Relaxed structures: InGaO3

In InGaO3, every O atom was replaced by S or Se. Each began in the structure of InGaO3, and the atoms and the lattice relaxed within its symmetry.

InGaS3 (I4/mcm), unstable to distortion according to a learned potential, relaxed in r2SCAN (VASP):
{"group": "I4/mcm", "cell": {"a": 6.78, "c": 8.892}, "sites": [["Ga", "4c", 0, 0, 0], ["In", "4b", 0, 0.5, 0.25], ["S", "4a", 0, 0, 0.25], ["S", "8h", 0.1659, 0.3341, 0]]}

InGaSe3 (I4/mcm), unstable to distortion according to a learned potential, relaxed in r2SCAN (VASP):
{"group": "I4/mcm", "cell": {"a": 7.051, "c": 9.613}, "sites": [["Ga", "4c", 0, 0, 0], ["In", "4b", 0, 0.5, 0.25], ["Se", "4a", 0, 0, 0.25], ["Se", "8h", 0.1678, 0.3322, 0]]}
